Relaxed structures: ZrSSe

In ZrSSe, every Zr atom was replaced by Ti, Ge, Sn or Hf. Each began in the structure of ZrSSe, and the atoms and the lattice relaxed within its symmetry.

ZrSSe (P-3m1), relaxed in PBE+D3(BJ) (our DFT code):
{"group": "P-3m1", "cell": {"a": 3.683, "c": 11.772}, "sites": [["S", "2d", "1/3", "2/3", 0.6223], ["Se", "2d", "1/3", "2/3", 0.1377], ["Zr", "1a", 0, 0, 0], ["Zr", "1b", 0, 0, 0.5]]}

ZrSSe (P-3m1), relaxed in LDA (CP2K):
{"group": "P-3m1", "cell": {"a": 3.639, "c": 11.673}, "sites": [["S", "2d", "1/3", "2/3", 0.6223], ["Se", "2d", "1/3", "2/3", 0.1377], ["Zr", "1a", 0, 0, 0], ["Zr", "1b", 0, 0, 0.5]]}

TiSSe (P-3m1), relaxed in PBE+D3(BJ) (our DFT code):
{"group": "P-3m1", "cell": {"a": 3.413, "c": 11.409}, "sites": [["S", "2d", "1/3", "2/3", 0.6235], ["Se", "2d", "1/3", "2/3", 0.1389], ["Ti", "1a", 0, 0, 0], ["Ti", "1b", 0, 0, 0.5]]}

SnSSe (P-3m1), relaxed in PBE+D3(BJ) (our DFT code):
{"group": "P-3m1", "cell": {"a": 3.754, "c": 11.815}, "sites": [["S", "2d", "1/3", "2/3", 0.6228], ["Se", "2d", "1/3", "2/3", 0.1371], ["Sn", "1a", 0, 0, 0], ["Sn", "1b", 0, 0, 0.5]]}

HfSSe (P-3m1), relaxed in PBE+D3(BJ) (our DFT code):
{"group": "P-3m1", "cell": {"a": 3.66, "c": 11.865}, "sites": [["Hf", "1a", 0, 0, 0], ["Hf", "1b", 0, 0, 0.5], ["S", "2d", "1/3", "2/3", 0.6207], ["Se", "2d", "1/3", "2/3", 0.1358]]}

SnSSe (P-3m1), held on the lattice of ZrSSe, relaxed in PBE+D3(BJ) (our DFT code):
{"group": "P-3m1", "cell": {"a": 3.683, "c": 11.772}, "sites": [["S", "2d", "1/3", "2/3", 0.625], ["Se", "2d", "1/3", "2/3", 0.1392], ["Sn", "1a", 0, 0, 0], ["Sn", "1b", 0, 0, 0.5]]}
